Relaxed structures: SnSb4Se7

In SnSb4Se7, every Sb atom was replaced by As or In. Each began in the structure of SnSb4Se7, and the atoms and the lattice relaxed within its symmetry.

SnSb4Se7 (P-3m1), relaxed in LDA (GPAW):
{"group": "P-3m1", "cell": {"a": 4.014, "c": 21.712}, "sites": [["Sb", "2d", "1/3", "2/3", 0.1664], ["Sb", "2d", "1/3", "2/3", 0.4159], ["Se", "1b", 0, 0, 0.5], ["Se", "2c", 0, 0, 0.2367], ["Se", "2d", "1/3", "2/3", 0.655], ["Se", "2d", "1/3", "2/3", 0.9186], ["Sn", "1a", 0, 0, 0]]}

SnSb4Se7 (P-3m1), relaxed in BEEF-vdW (VASP):
{"group": "P-3m1", "cell": {"a": 4.135, "c": 24.043}, "sites": [["Sb", "2d", "1/3", "2/3", 0.1567], ["Sb", "2d", "1/3", "2/3", 0.421], ["Se", "1b", 0, 0, 0.5], ["Se", "2c", 0, 0, 0.2201], ["Se", "2d", "1/3", "2/3", 0.6432], ["Se", "2d", "1/3", "2/3", 0.9232], ["Sn", "1a", 0, 0, 0]]}

SnSb4Se7 (P-3m1), relaxed in optB88-vdW (SIESTA):
{"group": "P-3m1", "cell": {"a": 4.174, "c": 22.865}, "sites": [["Sb", "2d", "1/3", "2/3", 0.1643], ["Sb", "2d", "1/3", "2/3", 0.4169], ["Se", "1b", 0, 0, 0.5], ["Se", "2c", 0, 0, 0.2319], ["Se", "2d", "1/3", "2/3", 0.6515], ["Se", "2d", "1/3", "2/3", 0.9199], ["Sn", "1a", 0, 0, 0]]}

SnAs4Se7 (P-3m1), relaxed in LDA (GPAW):
{"group": "P-3m1", "cell": {"a": 3.807, "c": 21.07}, "sites": [["As", "2d", "1/3", "2/3", 0.1698], ["As", "2d", "1/3", "2/3", 0.4199], ["Se", "1b", 0, 0, 0.5], ["Se", "2c", 0, 0, 0.2368], ["Se", "2d", "1/3", "2/3", 0.6481], ["Se", "2d", "1/3", "2/3", 0.9114], ["Sn", "1a", 0, 0, 0]]}

SnAs4Se7 (P-3m1), relaxed in BEEF-vdW (VASP):
{"group": "P-3m1", "cell": {"a": 3.911, "c": 23.294}, "sites": [["As", "2d", "1/3", "2/3", 0.16], ["As", "2d", "1/3", "2/3", 0.4241], ["Se", "1b", 0, 0, 0.5], ["Se", "2c", 0, 0, 0.2208], ["Se", "2d", "1/3", "2/3", 0.6379], ["Se", "2d", "1/3", "2/3", 0.9167], ["Sn", "1a", 0, 0, 0]]}

SnAs4Se7 (P-3m1), relaxed in optB88-vdW (SIESTA):
{"group": "P-3m1", "cell": {"a": 3.965, "c": 22.315}, "sites": [["As", "2d", "1/3", "2/3", 0.1669], ["As", "2d", "1/3", "2/3", 0.4202], ["Se", "1b", 0, 0, 0.5], ["Se", "2c", 0, 0, 0.2313], ["Se", "2d", "1/3", "2/3", 0.6453], ["Se", "2d", "1/3", "2/3", 0.9141], ["Sn", "1a", 0, 0, 0]]}

SnIn4Se7 (P-3m1), relaxed in LDA (GPAW):
{"group": "P-3m1", "cell": {"a": 3.953, "c": 21.301}, "sites": [["In", "2d", "1/3", "2/3", 0.1689], ["In", "2d", "1/3", "2/3", 0.4156], ["Se", "1b", 0, 0, 0.5], ["Se", "2c", 0, 0, 0.2301], ["Se", "2d", "1/3", "2/3", 0.6467], ["Se", "2d", "1/3", "2/3", 0.917], ["Sn", "1a", 0, 0, 0]]}

SnIn4Se7 (P-3m1), relaxed in BEEF-vdW (VASP):
{"group": "P-3m1", "cell": {"a": 4.088, "c": 23.476}, "sites": [["In", "2d", "1/3", "2/3", 0.1598], ["In", "2d", "1/3", "2/3", 0.4195], ["Se", "1b", 0, 0, 0.5], ["Se", "2c", 0, 0, 0.2162], ["Se", "2d", "1/3", "2/3", 0.6374], ["Se", "2d", "1/3", "2/3", 0.9213], ["Sn", "1a", 0, 0, 0]]}

SnIn4Se7 (P-3m1), relaxed in optB88-vdW (SIESTA):
{"group": "P-3m1", "cell": {"a": 4.099, "c": 22.37}, "sites": [["In", "2d", "1/3", "2/3", 0.1674], ["In", "2d", "1/3", "2/3", 0.416], ["Se", "1b", 0, 0, 0.5], ["Se", "2c", 0, 0, 0.2273], ["Se", "2d", "1/3", "2/3", 0.6444], ["Se", "2d", "1/3", "2/3", 0.9168], ["Sn", "1a", 0, 0, 0]]}

SnAs4Se7 (P-3m1), held on the lattice of SnSb4Se7, relaxed in rev-vdW-DF2 (VASP):
{"group": "P-3m1", "cell": {"a": 4.09, "c": 22.388}, "sites": [["As", "2d", "1/3", "2/3", 0.1599], ["As", "2d", "1/3", "2/3", 0.4242], ["Se", "1b", 0, 0, 0.5], ["Se", "2c", 0, 0, 0.2201], ["Se", "2d", "1/3", "2/3", 0.6374], ["Se", "2d", "1/3", "2/3", 0.9174], ["Sn", "1a", 0, 0, 0]]}

SnAs4Se7 (P-3m1), held on the lattice of SnSb4Se7, relaxed in LDA (GPAW):
{"group": "P-3m1", "cell": {"a": 4.014, "c": 21.672}, "sites": [["As", "2d", "1/3", "2/3", 0.1612], ["As", "2d", "1/3", "2/3", 0.4237], ["Se", "1b", 0, 0, 0.5], ["Se", "2c", 0, 0, 0.2226], ["Se", "2d", "1/3", "2/3", 0.6391], ["Se", "2d", "1/3", "2/3", 0.9165], ["Sn", "1a", 0, 0, 0]]}

SnAs4Se7 (P-3m1), held on the lattice of SnSb4Se7, relaxed in BEEF-vdW (VASP):
{"group": "P-3m1", "cell": {"a": 4.134, "c": 24.008}, "sites": [["As", "2d", "1/3", "2/3", 0.1505], ["As", "2d", "1/3", "2/3", 0.4283], ["Se", "1b", 0, 0, 0.5], ["Se", "2c", 0, 0, 0.206], ["Se", "2d", "1/3", "2/3", 0.6286], ["Se", "2d", "1/3", "2/3", 0.9227], ["Sn", "1a", 0, 0, 0]]}

SnAs4Se7 (P-3m1), held on the lattice of SnSb4Se7, relaxed in optB88-vdW (SIESTA):
{"group": "P-3m1", "cell": {"a": 4.173, "c": 22.836}, "sites": [["As", "2d", "1/3", "2/3", 0.1602], ["As", "2d", "1/3", "2/3", 0.4231], ["Se", "1b", 0, 0, 0.5], ["Se", "2c", 0, 0, 0.2199], ["Se", "2d", "1/3", "2/3", 0.6379], ["Se", "2d", "1/3", "2/3", 0.9185], ["Sn", "1a", 0, 0, 0]]}
